BaAuRhP2 (I-4m2)

BaAuRhP2 was built from BaIrRhP2 (I-4m2) by replacing Ir by Au.

How was it computed?
VASP relaxed the cell in PBEsol, with PBE PAW potentials (P, Rh_pv, Ba_sv_GW, Au), a 520 eV cutoff, Gaussian smearing of 0.1 eV. That geometry also served for the hybrid HSE06 (VASP) and rMGGAC (VASP). A copy was also relaxed with the machine-learned potential PET-OMat-S.

Computing times, on virtual CPUs of a shared Intel Xeon server
Method | k-points | One run
PBEsol (VASP) | 9×9×9 | not given
rMGGAC (VASP) | 9×9×9 | not given
r2SCAN (VASP) | 9×9×9 | not given
HSE06 (VASP) | 8×8×8 | not given
PET-OMat-S | n/a | under 1 s on 1 CPU
PBEsol+DMFT (w2dynamics) | 10×10×10 | 6.2 min on 8 CPUs
One run is the wall time to compute the 5-atom cell from scratch, at fixed geometry with those k-points, plus any analysis of its bands, orbitals and charges, which differs between methods. HSE06 (VASP) takes its exact exchange from every second k-point along each axis. DMFT's k-points and times are for primitive cells, which can have fewer atoms, and one run covers its bands and all the iterations of its loop.

A machine-learned potential finds that this structure, once disturbed, distorts and gains at least 36 meV per atom. The formation energy's elemental references include orthorhombic P. HSE06 tends to make a metal's bands too wide and its moments too large, so a GGA is often nearer to measurement. rMGGAC is the meta-GGA MGGAC with a revised correlation, which also depends on the kinetic energy density. The density of states is a broadened average over interpolated bands, and can be 20% or more from the value at the Fermi level itself.

Where are the atoms?
The crystal is tetragonal (I-4m2). Its primitive cell in fractional coordinates:
a, b, c = 4.144, 4.144, 6.641 Å; α, β, γ = 108.18°, 71.82°, 90°
P 0.3561 0.6439 0.2878
P 0.6439 0.3561 0.7122
Rh 0.25 0.25 0.5
Ba 0 0 0
Au 0.75 0.75 0.5

What is known of its stability?
At 0 K, PBEsol finds no imaginary vibration at the zone centre, though PET-OMat-S finds it unstable, with imaginary vibration at the zone centre (down to 40i cm⁻¹).

What does the calculation predict?
Property | Method and value
Formation energy (eV/atom) | PBEsol gives −0.620, PET-OMat-S gives −0.572
Volume per atom (Å³) | PBEsol gives 20.47, PET-OMat-S gives 21.74
Bulk modulus (GPa) | PBEsol gives 72
Density of states at E_F (states/eV per atom) | PBEsol gives 0.80, HSE06 gives 0.56, rMGGAC gives 0.72
Shear modulus (GPa) | PBEsol gives 24
Debye temperature from elasticity (K) | PBEsol gives 211
Highest phonon at Γ (cm⁻¹) | PBEsol gives 289, PET-OMat-S gives 272

It has no band gap in PBEsol. It has none in HSE06 either. Dynamical mean-field theory (PBEsol+DMFT in w2dynamics; U = 4.5 eV and J = 0.67 eV on Rh d; a static U of 2 eV on P p) describes the paramagnet at 600 K. Such results depend on U and J, and some true Mott insulators stay metals. The paramagnet is a Fermi liquid. It has a mass enhancement of 1.1 and no large unscreened d moment.